Orthorhombic Cu4CrFeSi2Se8 from first principles

This crystal was derived from Cu2FeSiSe4 (I-42m) by replacing 50% of the Fe by Cr in an ordered pattern.

Method
The geometry is from r2SCAN (VASP, 500 eV cutoff) under symmetry constraints. Values from PBEsol (VASP) and the machine-learned potential MACE-MPA-0 follow a separate relaxation.

Computing times, on virtual CPUs of a shared Intel Xeon server
Method | k-points | One run
r2SCAN (VASP) | 6×6×5 | not given
r2SCAN (GPAW) | 6×6×5 | 16 min on 8 CPUs
PBEsol (VASP) | 6×6×5 | not given
HSE06 (VASP) | 3×3×3 | not given
MACE-MPA-0 | n/a | under 1 s on 1 CPU
One run is the wall time to compute the 16-atom cell from scratch, at fixed geometry with those k-points, plus any analysis of its bands, orbitals and charges, which differs between methods.

Bulk Cu4CrFeSi2Se8 was computed with parallel spins. At its relaxed geometry under PBEsol, one antiparallel start ends within 15 meV per magnetic atom, so the true order is left open.

Structure
The crystal is orthorhombic (Amm2). Its primitive cell in POSCAR format:
Cu4CrFeSi2Se8
1.0
-2.8256 2.8256 -5.3334
2.8256 -2.8256 -5.3334
-5.6502 -5.6502 0
Si Cr Fe Cu Se
2 1 1 4 8
Direct
0.4979 0.4979 0
0.0019 0.0019 0.5
0.0024 0.0024 0
0.498 0.498 0.5
0.5025 0.9975 0.7501
0.9975 0.5025 0.2499
0.9975 0.5025 0.7501
0.5025 0.9975 0.2499
0.3946 0.8551 0
0.8855 0.364 0.5
0.8772 0.8772 0.7323
0.3731 0.3731 0.2374
0.8551 0.3946 0
0.364 0.8855 0.5
0.3731 0.3731 0.7626
0.8772 0.8772 0.2677

Stability
At 0 K, MACE-MPA-0 finds no imaginary vibration in a supercell of 64 atoms.

Properties
Formation energy (eV/atom): r2SCAN gives −0.395, PBEsol gives −0.217, MACE-MPA-0 gives −0.261
Spin moment per atom (μB): r2SCAN gives 0.50, PBEsol gives 0.48
Volume per atom (Å³): r2SCAN gives 21.29, PBEsol gives 20.67, MACE-MPA-0 gives 21.85
Bulk modulus (GPa): MACE-MPA-0 gives 63

It has no band gap in r2SCAN. PBEsol+DMFT in the program w2dynamics has no result, as it moved more charge than its fixed density allows.